Crystal record: Ta2WMoAl2 (Fmm2)

Ta2WMoAl2 was modelled from Ta2WMoSi2 (Fmm2; itself made from Ta2Si by substitution) by replacing Si by Al.

Method
r2SCAN: meta-GGA DFT, gave the structure
HSE12s+SOC: hybrid DFT, relaxed for itself
PBEsol: plane-wave DFT, relaxed for itself

Computing times, on virtual CPUs of a shared Intel Xeon server
Method | k-points | One run
r2SCAN | 9×9×9 | 3.9 min on 1 CPU
PBEsol | 9×9×9 | 1.7 min on 1 CPU
r2SCAN+SOC | 9×9×9 | 2.5 min on 4 CPUs
HSE12s+SOC | 7×7×7 | 7.6 min on 16 CPUs
PBEsol+DMFT (w2dynamics) | 8×8×8 | not given
One run is the wall time to compute the 6-atom cell from scratch, at fixed geometry with those k-points, plus any analysis of its bands, orbitals and charges, which differs between methods. DMFT's k-points and times are for primitive cells, which can have fewer atoms, and one run covers its bands and all the iterations of its loop.

A machine-learned potential finds that this structure, once disturbed, distorts and gains at least 11 meV per atom. HSE12s+SOC tends to make a metal's bands too wide and its moments too large, so a GGA is often nearer to measurement. HSE12s is a refit of the screened hybrid HSE06, with more exact exchange of half the range. The density of states is a broadened average over interpolated bands, and can be 20% or more from the value at the Fermi level itself.

Structure
The crystal is orthorhombic (Fmm2). Its primitive cell in POSCAR format:
Ta2WMoAl2
1.0
0 4.308 4.4318
2.543 0 4.4318
2.543 4.308 0
Al Mo Ta W
2 1 2 1
Direct
0.2477 0.2477 0.2523
0.7477 0.7477 0.7523
0.1555 0.1555 0.8445
0.3369 0.6562 0.3438
0.6562 0.3369 0.6631
0.8561 0.8561 0.1439

Properties
Property | Method and value
Formation energy (eV/atom) | r2SCAN gives −0.024, PBEsol gives 0.021
Volume per atom (Å³) | r2SCAN gives 16.18, HSE12s+SOC gives 16.10, PBEsol gives 15.95
Bulk modulus (GPa) | PBEsol gives 189
Density of states at E_F (states/eV per atom) | r2SCAN gives 0.78, HSE12s+SOC gives 0.48, PBEsol gives 0.84
Shear modulus (GPa) | PBEsol gives 82
Debye temperature from elasticity (K) | PBEsol gives 344

It has no band gap in r2SCAN, and the states at the Fermi level are mainly Ta d and Mo d. It has none in HSE12s+SOC either. Dynamical mean-field theory (PBEsol+DMFT in w2dynamics; U = 3.2 eV and J = 0.53 eV on Mo d) describes the paramagnet at 600 K. Such results depend on U and J. The paramagnet is a Fermi liquid. It has a mass enhancement of 1.0 and no large unscreened d moment.

Stability
At 0 K, r2SCAN finds no imaginary vibration at the zone centre, though the machine-learned potential PET-OMAD-S finds it unstable, with imaginary vibration in a supercell of 48 atoms (down to 37i cm⁻¹).